Relaxed structures: InGaN2

The amount of S in InGaN2 was varied, by putting it in place of one N atom (next to 1 Ga and 3 In) in cells of 28, 16 and 8 atoms. In each cell the atoms and the lattice relaxed.

S substituting for N (next to 1 Ga and 3 In) in InGaN2 (R3m), 7.14% S, relaxed in PBEsol (VASP):
{"group": "R3", "cell": {"a": 8.982, "c": 16.844}, "sites": [["Ga", "3a", 0, 0, 0.9815], ["Ga", "9b", 0.0487, 0.8113, 0.6687], ["Ga", "9b", 0.1439, 0.4277, 0.0011], ["In", "3a", 0, 0, 0.501], ["In", "9b", 0.0541, 0.7838, 0.1753], ["In", "9b", 0.1371, 0.4284, 0.4983], ["N", "3a", 0, 0, 0.6319], ["N", "9b", 0.0433, 0.809, 0.7833], ["N", "9b", 0.0487, 0.8085, 0.3015], ["N", "9b", 0.1404, 0.4264, 0.6286], ["N", "9b", 0.1439, 0.4312, 0.116], ["S", "3a", 0, 0, 0.1176]]}

S substituting for N (next to 1 Ga and 3 In) in InGaN2 (R3m), 12.5% S, relaxed in PBEsol (VASP):
{"group": "R3m", "cell": {"a": 6.848, "c": 17.078}, "sites": [["Ga", "3a", 0, 0, 0.0178], ["Ga", "9b", 0.0004, 0.5002, 0.9981], ["In", "3a", 0, 0, 0.4991], ["In", "9b", 0.1846, 0.3691, 0.827], ["N", "3a", 0, 0, 0.3684], ["N", "9b", 0.0057, 0.5028, 0.3674], ["N", "9b", 0.1691, 0.3382, 0.2174], ["S", "3a", 0, 0, 0.8847]]}

S substituting for N (next to 1 Ga and 3 In) in InGaN2 (R3m), 25% S, spin-polarized, relaxed in PBEsol (VASP):
8
Lattice="-3.3903 0 0 -1.6951 -2.9361 0 1.6951 -0.9787 12.2216" pbc="T T T"
S -1.695 -2.936 1.93
In -1.695 -0.979 3.569
N -1.695 -0.979 5.8
Ga 0 -1.957 6.336
N 0 -1.957 8.277
In -1.695 -2.936 9.063
N -1.695 -2.936 11.275
Ga -1.695 -0.979 11.802
